Relaxed structures: GaAlSb2

The Al and Ga atoms of GaAlSb2 were arranged in different patterns on the sites that they share. All patterns used one cell of 16 atoms with 8 of these sites, and the atoms and the lattice relaxed.

GaAlSb2 (Ima2), relaxed in PBE (VASP):
{"group": "Ima2", "cell": {"a": 8.8, "b": 8.8, "c": 12.447}, "sites": [["Al", "4a", 0, 0, 0.5002], ["Al", "4b", 0.25, 0.2495, 0.75], ["Ga", "4a", 0, 0, 0.9999], ["Ga", "4b", 0.25, 0.75, 0.25], ["Sb", "4b", 0.25, 0.5, 0.6249], ["Sb", "4b", 0.25, 0.5002, 0.125], ["Sb", "8c", 0.0001, 0.7499, 0.375]]}

GaAlSb2 (F-43m), relaxed in PBE (VASP):
{"group": "F-43m", "cell": {"a": 12.446}, "sites": [["Al", "16e", 0.1249, 0.1249, 0.3751], ["Ga", "16e", 0.1251, 0.1251, 0.8749], ["Sb", "4a", 0, 0, 0], ["Sb", "4b", 0, 0, 0.5], ["Sb", "24g", 0.0001, 0.25, 0.75]]}
